Relaxed structures: AuInSn2

In AuInSn2, every Sn atom was replaced by Pd, Ag or Sb. Each began in the structure of AuInSn2, and the atoms and the lattice relaxed within its symmetry.

AuInSn2 (P4/mmm), relaxed in r2SCAN (VASP):
{"group": "P4/mmm", "cell": {"a": 3.412, "c": 8.397}, "sites": [["Au", "1d", 0.5, 0.5, 0.5], ["In", "1c", 0.5, 0.5, 0], ["Sn", "2g", 0, 0, 0.2878]]}

AuInSn2 (P4/mmm), relaxed in PBEsol (VASP):
{"group": "P4/mmm", "cell": {"a": 3.38, "c": 8.288}, "sites": [["Au", "1d", 0.5, 0.5, 0.5], ["In", "1c", 0.5, 0.5, 0], ["Sn", "2g", 0, 0, 0.2863]]}

AuInSn2 (P4/mmm), relaxed in N12 (VASP):
{"group": "P4/mmm", "cell": {"a": 3.354, "c": 8.396}, "sites": [["Au", "1d", 0.5, 0.5, 0.5], ["In", "1c", 0.5, 0.5, 0], ["Sn", "2g", 0, 0, 0.2819]]}

AuInSn2 (P4/mmm), relaxed in MS2 (VASP):
{"group": "P4/mmm", "cell": {"a": 3.338, "c": 8.38}, "sites": [["Au", "1d", 0.5, 0.5, 0.5], ["In", "1c", 0.5, 0.5, 0], ["Sn", "2g", 0, 0, 0.2854]]}

AuInPd2 (P4/mmm), unstable to distortion according to a learned potential, relaxed in r2SCAN (VASP):
{"group": "P4/mmm", "cell": {"a": 3.373, "c": 5.918}, "sites": [["Au", "1d", 0.5, 0.5, 0.5], ["In", "1c", 0.5, 0.5, 0], ["Pd", "2g", 0, 0, 0.2457]]}

AuInPd2 (P4/mmm), unstable to distortion according to a learned potential, relaxed in PBEsol (VASP):
{"group": "P4/mmm", "cell": {"a": 3.34, "c": 5.869}, "sites": [["Au", "1d", 0.5, 0.5, 0.5], ["In", "1c", 0.5, 0.5, 0], ["Pd", "2g", 0, 0, 0.2474]]}

AuInPd2 (P4/mmm), unstable to distortion according to a learned potential, relaxed in N12 (VASP):
{"group": "P4/mmm", "cell": {"a": 3.353, "c": 5.918}, "sites": [["Au", "1d", 0.5, 0.5, 0.5], ["In", "1c", 0.5, 0.5, 0], ["Pd", "2g", 0, 0, 0.245]]}

AuInPd2 (P4/mmm), unstable to distortion according to a learned potential, relaxed in MS2 (VASP):
{"group": "P4/mmm", "cell": {"a": 3.342, "c": 5.866}, "sites": [["Au", "1d", 0.5, 0.5, 0.5], ["In", "1c", 0.5, 0.5, 0], ["Pd", "2g", 0, 0, 0.2476]]}

AuInAg2 (P4/mmm), relaxed in r2SCAN (VASP):
{"group": "P4/mmm", "cell": {"a": 3.098, "c": 7.815}, "sites": [["Ag", "2g", 0, 0, 0.2618], ["Au", "1d", 0.5, 0.5, 0.5], ["In", "1c", 0.5, 0.5, 0]]}

AuInAg2 (P4/mmm), relaxed in PBEsol (VASP):
{"group": "P4/mmm", "cell": {"a": 3.066, "c": 7.692}, "sites": [["Ag", "2g", 0, 0, 0.261], ["Au", "1d", 0.5, 0.5, 0.5], ["In", "1c", 0.5, 0.5, 0]]}

AuInAg2 (P4/mmm), relaxed in N12 (VASP):
{"group": "P4/mmm", "cell": {"a": 3.087, "c": 7.766}, "sites": [["Ag", "2g", 0, 0, 0.2609], ["Au", "1d", 0.5, 0.5, 0.5], ["In", "1c", 0.5, 0.5, 0]]}

AuInAg2 (P4/mmm), relaxed in MS2 (VASP):
{"group": "P4/mmm", "cell": {"a": 3.068, "c": 7.701}, "sites": [["Ag", "2g", 0, 0, 0.2599], ["Au", "1d", 0.5, 0.5, 0.5], ["In", "1c", 0.5, 0.5, 0]]}

AuInSb2 (P4/mmm), unstable to distortion according to a learned potential, relaxed in PBEsol (VASP):
{"group": "P4/mmm", "cell": {"a": 3.65, "c": 7.303}, "sites": [["Au", "1d", 0.5, 0.5, 0.5], ["In", "1c", 0.5, 0.5, 0], ["Sb", "2g", 0, 0, 0.295]]}

AuInSb2 (P4/mmm), unstable to distortion according to a learned potential, relaxed in N12 (VASP):
{"group": "P4/mmm", "cell": {"a": 3.64, "c": 7.247}, "sites": [["Au", "1d", 0.5, 0.5, 0.5], ["In", "1c", 0.5, 0.5, 0], ["Sb", "2g", 0, 0, 0.2923]]}

AuInSb2 (P4/mmm), unstable to distortion according to a learned potential, relaxed in MS2 (VASP):
{"group": "P4/mmm", "cell": {"a": 3.627, "c": 7.284}, "sites": [["Au", "1d", 0.5, 0.5, 0.5], ["In", "1c", 0.5, 0.5, 0], ["Sb", "2g", 0, 0, 0.2933]]}

AuInAg2 (P4/mmm), held on the lattice of AuInSn2, relaxed in r2SCAN (VASP):
{"group": "P4/mmm", "cell": {"a": 3.411, "c": 8.4}, "sites": [["Ag", "2g", 0, 0, 0.309], ["Au", "1d", 0.5, 0.5, 0.5], ["In", "1c", 0.5, 0.5, 0]]}

AuInAg2 (P4/mmm), held on the lattice of AuInSn2, relaxed in PBEsol (VASP):
{"group": "P4/mmm", "cell": {"a": 3.38, "c": 8.291}, "sites": [["Ag", "2g", 0, 0, 0.308], ["Au", "1d", 0.5, 0.5, 0.5], ["In", "1c", 0.5, 0.5, 0]]}

AuInAg2 (P4/mmm), held on the lattice of AuInSn2, relaxed in N12 (VASP):
{"group": "P4/mmm", "cell": {"a": 3.353, "c": 8.401}, "sites": [["Ag", "2g", 0, 0, 0.2931], ["Au", "1d", 0.5, 0.5, 0.5], ["In", "1c", 0.5, 0.5, 0]]}

AuInAg2 (P4/mmm), held on the lattice of AuInSn2, relaxed in MS2 (VASP):
{"group": "P4/mmm", "cell": {"a": 3.338, "c": 8.381}, "sites": [["Ag", "2g", 0, 0, 0.2984], ["Au", "1d", 0.5, 0.5, 0.5], ["In", "1c", 0.5, 0.5, 0]]}
